Relaxed structures: AlTaO4

In AlTaO4, every O atom was replaced by S or Se. Each began in the structure of AlTaO4, and the atoms and the lattice relaxed within its symmetry.

AlTaS4 (I41md), unstable to distortion according to a learned potential, relaxed in PBEsol (Quantum ESPRESSO):
{"group": "I4_1md", "cell": {"a": 8.139, "c": 7.047}, "sites": [["Al", "4a", 0, 0, 0.7462], ["S", "8b", 0, 0.2987, 0.7483], ["S", "8b", 0, 0.3065, 0.2487], ["Ta", "4a", 0, 0, 0.2599]]}

AlTaSe4 (I41md), unstable to distortion according to a learned potential, relaxed in PBEsol (Quantum ESPRESSO):
{"group": "I4_1md", "cell": {"a": 8.576, "c": 7.439}, "sites": [["Al", "4a", 0, 0, 0.746], ["Se", "8b", 0, 0.2994, 0.747], ["Se", "8b", 0, 0.306, 0.2512], ["Ta", "4a", 0, 0, 0.2576]]}
